Crystal record: GdAg3Al7 (R-3c)

The starting structure is that of LuAu3Al7 (R-3c), with Lu replaced by Gd, and Au replaced by Ag.

VASP relaxed the atoms and the lattice in PBE+U, with PBE PAW potentials (Al, Ag, Gd), a 520 eV cutoff, Gaussian smearing of 0.1 eV, U = 6 eV on Gd f and 4×4×4 k-points along the computed cell's own vectors. The spins are collinear and spin–orbit coupling is left out, so no moment has an orbital part. An atom's moment is the part within a sphere round it, so the atoms' moments needn't add up to the cell's. In a test, a search of spin orders like the one below ended with antiparallel spins for three in four known antiferromagnets, and with parallel ones for seven in eight ferromagnets.

Computing times, on virtual CPUs of a shared server
Method | k-points | Work | Runs | Total CPU time
PBE+U (VASP) | 4×4×4 | 1 cell of 22 atoms, relaxed | 3 | 2.6 h
A total includes any relaxation, mostly from another method's geometry, and further runs for band edges, spin states, other properties or references, whose cells and meshes can differ.

The PBE+U formation energy is against the pure elements, each relaxed by the same method, and has no fitted corrections. In a test on known compounds, such values lay typically 0.05 eV per atom from measured enthalpies, and over 0.18 in one case of ten. It doesn't show whether the crystal is stable against other compounds.

Net spin moment of the 22-atom cell: PBE+U gives 14.20 μB
Formation energy: PBE+U gives −0.204 eV/atom
Volume: PBE+U gives 18.60 Å³ per atom

In PBE+U the state given has parallel spins, and no gap or one of under 0.1 eV. Its spins started with sizes of 7 μB on Gd. The crystal was first relaxed from a start with parallel spins, and one other pattern of signs was then tried at that geometry. The first state is the one given. The other had antiparallel spins that cancel, and lay within 1 meV per atom of Gd of it, above or below. So small a difference leaves the true order open. The relaxation kept the symmetry of the atoms and their starting spins. Any distortions of under 0.02 Å were then averaged out.

The crystal is trigonal, R-3c (No. 167, hexagonal axes), with a = 8.168 Å, c = 21.247 Å. These and the sites are of the conventional cell, and the computed one has 22 atoms.

Element | Site | Position | Spin moment in PBE+U (μB)
Al | 36f | 0.1971, 0.2075, 0.1361 | −0.01
Al | 6a | 0, 0, 1/4 | 0.00
Ag | 18e | 0, 0.6780, 1/4 | −0.01
Gd | 6b | 0, 0, 0 | 6.93